Relaxed structures: TaMo3S4Te4

In TaMo3S4Te4, every Mo atom was replaced by Sn, W or Re. Each began in the structure of TaMo3S4Te4, and the atoms and the lattice relaxed within its symmetry.

TaMo3S4Te4 (Pm), relaxed in rev-vdW-DF2 (VASP):
{"group": "Pm", "cell": {"a": 5.84, "b": 3.354, "c": 13.55, "beta": 90.29}, "sites": [["Mo", "1a", 0.1628, 0, 0.2573], ["Mo", "1a", 0.8361, 0, 0.7316], ["Mo", "1b", 0.3359, 0.5, 0.7303], ["S", "1a", 0.1661, 0, 0.6229], ["S", "1a", 0.833, 0, 0.3671], ["S", "1b", 0.3277, 0.5, 0.1503], ["S", "1b", 0.6694, 0.5, 0.6225], ["Ta", "1b", 0.663, 0.5, 0.2599], ["Te", "1a", 0.1727, 0, 0.8724], ["Te", "1a", 0.8378, 0, 0.1107], ["Te", "1b", 0.3273, 0.5, 0.4031], ["Te", "1b", 0.6684, 0.5, 0.8719]]}

TaSn3S4Te4 (Pm), unstable to distortion according to a learned potential, relaxed in rev-vdW-DF2 (VASP):
{"group": "Pm", "cell": {"a": 6.738, "b": 3.747, "c": 14.136, "beta": 90.76}, "sites": [["S", "1a", 0.0993, 0, 0.4062], ["S", "1a", 0.784, 0, 0.6478], ["S", "1b", 0.3954, 0.5, 0.8453], ["S", "1b", 0.6089, 0.5, 0.3809], ["Sn", "1a", 0.1853, 0, 0.7409], ["Sn", "1a", 0.7822, 0, 0.2794], ["Sn", "1b", 0.2575, 0.5, 0.3054], ["Ta", "1b", 0.6639, 0.5, 0.7399], ["Te", "1a", 0.367, 0, 0.121], ["Te", "1a", 0.8364, 0, 0.8797], ["Te", "1b", 0.3656, 0.5, 0.5974], ["Te", "1b", 0.6544, 0.5, 0.0561]]}

TaW3S4Te4 (Pm), relaxed in rev-vdW-DF2 (VASP):
{"group": "Pm", "cell": {"a": 5.835, "b": 3.355, "c": 13.615, "beta": 90.29}, "sites": [["S", "1a", 0.1659, 0, 0.6232], ["S", "1a", 0.8344, 0, 0.3665], ["S", "1b", 0.3269, 0.5, 0.1503], ["S", "1b", 0.669, 0.5, 0.6228], ["Ta", "1b", 0.6643, 0.5, 0.2594], ["Te", "1a", 0.1722, 0, 0.8727], ["Te", "1a", 0.8362, 0, 0.1108], ["Te", "1b", 0.3288, 0.5, 0.4022], ["Te", "1b", 0.6685, 0.5, 0.8722], ["W", "1a", 0.1624, 0, 0.257], ["W", "1a", 0.8357, 0, 0.7321], ["W", "1b", 0.3356, 0.5, 0.7309]]}

TaRe3S4Te4 (Pm), unstable to distortion according to a learned potential, relaxed in rev-vdW-DF2 (VASP):
{"group": "Pm", "cell": {"a": 5.843, "b": 3.283, "c": 13.659, "beta": 92.11}, "sites": [["Re", "1a", 0.1674, 0, 0.7403], ["Re", "1a", 0.7853, 0, 0.2733], ["Re", "1b", 0.3849, 0.5, 0.2717], ["S", "1a", 0.1664, 0, 0.3652], ["S", "1a", 0.8346, 0, 0.6295], ["S", "1b", 0.3443, 0.5, 0.8474], ["S", "1b", 0.6901, 0.5, 0.3918], ["Ta", "1b", 0.667, 0.5, 0.739], ["Te", "1a", 0.1408, 0, 0.1455], ["Te", "1a", 0.8594, 0, 0.8842], ["Te", "1b", 0.3154, 0.5, 0.5965], ["Te", "1b", 0.6444, 0.5, 0.1155]]}

TaSn3S4Te4 (Pm), held on the lattice of TaMo3S4Te4, relaxed in r2SCAN+D3(BJ) (VASP):
{"group": "Pm", "cell": {"a": 5.844, "b": 3.36, "c": 13.557, "beta": 90.27}, "sites": [["S", "1a", 0.0854, 0, 0.6132], ["S", "1a", 0.8512, 0, 0.3601], ["S", "1b", 0.3996, 0.5, 0.0998], ["S", "1b", 0.6344, 0.5, 0.5662], ["Sn", "1a", 0.2376, 0, 0.2512], ["Sn", "1a", 0.7904, 0, 0.7499], ["Sn", "1b", 0.3338, 0.5, 0.7039], ["Ta", "1b", 0.6375, 0.5, 0.2574], ["Te", "1a", 0.1615, 0, 0.8915], ["Te", "1a", 0.873, 0, 0.1247], ["Te", "1b", 0.3701, 0.5, 0.4368], ["Te", "1b", 0.6255, 0.5, 0.9453]]}

TaSn3S4Te4 (Pm), held on the lattice of TaMo3S4Te4, relaxed in rev-vdW-DF2 (VASP):
{"group": "Pm", "cell": {"a": 5.84, "b": 3.354, "c": 13.549, "beta": 90.29}, "sites": [["S", "1a", 0.0949, 0, 0.6069], ["S", "1a", 0.8424, 0, 0.3627], ["S", "1b", 0.3969, 0.5, 0.1009], ["S", "1b", 0.6486, 0.5, 0.5681], ["Sn", "1a", 0.2347, 0, 0.2516], ["Sn", "1a", 0.7944, 0, 0.7432], ["Sn", "1b", 0.3328, 0.5, 0.7068], ["Ta", "1b", 0.6359, 0.5, 0.2583], ["Te", "1a", 0.1518, 0, 0.8982], ["Te", "1a", 0.8676, 0, 0.1233], ["Te", "1b", 0.3686, 0.5, 0.4393], ["Te", "1b", 0.6315, 0.5, 0.9407]]}
